Relaxed structures: Cs2PtC2

Films of Cs2PtC2 with (11-20) faces were cut to different thicknesses. Each has the bulk's composition, and bare surfaces. The in-plane lattice was held at the bulk's, and all atoms relaxed.

The (11-20) surface of Cs2PtC2 (P-3m1), 5.8 Å film, relaxed in r2SCAN (VASP):
10
Lattice="9.8774 0 0 0 5.2126 0 0 0 15.8763" pbc="T T F"
Cs 2.477 1.63 6.083
Cs 7.401 3.583 6.083
Pt 0 0 7.926
Pt 4.939 0 7.95
C 0 1.972 7.926
C 0 3.241 7.926
C 4.938 1.972 7.95
C 4.939 3.241 7.95
Cs 7.415 1.63 9.793
Cs 2.462 3.583 9.793

The (11-20) surface of Cs2PtC2 (P-3m1), 5.8 Å film, relaxed in PBE (GPAW):
10
Lattice="9.9642 0 0 0 5.2425 0 0 0 15.8763" pbc="T T F"
Cs 2.501 1.591 6.084
Cs 7.463 3.652 6.084
Pt 0 0 7.922
C -0.001 1.983 7.921
C 0.001 3.259 7.921
Pt 4.982 0 7.955
C 4.982 1.983 7.955
C 4.983 3.259 7.955
Cs 7.483 1.591 9.792
Cs 2.481 3.652 9.792

The (11-20) surface of Cs2PtC2 (P-3m1), 8.6 Å film, relaxed in r2SCAN (VASP):
15
Lattice="9.8774 0 0 0 5.2126 0 0 0 18.7527" pbc="T T F"
Cs 1.92 1.555 6.508
Cs 7.957 3.657 6.508
Pt 4.939 0 6.642
C 4.969 1.973 6.629
C 4.908 3.24 6.629
Pt 0 0 9.376
Cs 6.567 1.392 9.376
C 0.01 1.97 9.376
C 9.868 3.243 9.376
Cs 3.31 3.821 9.376
Pt 4.939 0 12.11
C 4.969 1.973 12.124
C 4.908 3.24 12.124
Cs 1.92 1.555 12.244
Cs 7.957 3.657 12.244

The (11-20) surface of Cs2PtC2 (P-3m1), 8.6 Å film, relaxed in PBE (GPAW):
15
Lattice="9.9642 0 0 0 5.2425 0 0 0 18.7527" pbc="T T F"
Cs 1.962 1.543 6.457
Cs 8.002 3.7 6.457
Pt 4.982 0 6.617
C 5.013 1.984 6.61
C 4.952 3.258 6.61
Pt 0 0 9.376
Cs 6.63 1.378 9.376
C 0.011 1.981 9.376
C 9.954 3.261 9.376
Cs 3.334 3.865 9.376
Pt 4.982 0 12.136
C 5.013 1.984 12.143
C 4.952 3.258 12.143
Cs 1.962 1.543 12.296
Cs 8.002 3.7 12.296

The (11-20) surface of Cs2PtC2 (P-3m1), 11.5 Å film, relaxed in r2SCAN (VASP):
20
Lattice="9.8774 0 0 0 5.2126 0 0 0 21.629" pbc="T T F"
Cs 1.963 1.673 6.403
Cs 7.915 3.54 6.403
Pt 4.939 0 6.937
C 4.966 1.973 6.93
C 4.911 3.24 6.93
Pt 0 0 9.009
C 9.875 1.971 9.026
C 0.003 3.242 9.026
Cs 6.583 1.37 9.617
Cs 3.294 3.842 9.617
Cs 1.645 1.37 12.012
Cs 8.233 3.842 12.012
Pt 4.939 0 12.62
C 4.936 1.971 12.603
C 4.942 3.242 12.603
Pt 0 0 14.692
C 0.028 1.973 14.699
C 9.85 3.24 14.699
Cs 6.901 1.673 15.226
Cs 2.976 3.54 15.226

The (11-20) surface of Cs2PtC2 (P-3m1), 11.5 Å film, relaxed in PBE (GPAW):
20
Lattice="9.9642 0 0 0 5.2425 0 0 0 21.629" pbc="T T F"
Cs 1.997 1.63 6.351
Cs 7.967 3.613 6.351
Pt 4.982 0 6.898
C 5.009 1.984 6.895
C 4.955 3.258 6.895
Pt 0 0 8.977
C 9.963 1.982 8.99
C 0.001 3.26 8.99
Cs 6.646 1.369 9.589
Cs 3.318 3.873 9.589
Cs 1.664 1.369 12.04
Cs 8.3 3.873 12.04
C 4.981 1.982 12.639
C 4.983 3.26 12.639
Pt 4.982 0 12.652
Pt 0 0 14.731
C 0.027 1.984 14.734
C 9.937 3.258 14.734
Cs 6.979 1.63 15.278
Cs 2.985 3.613 15.278
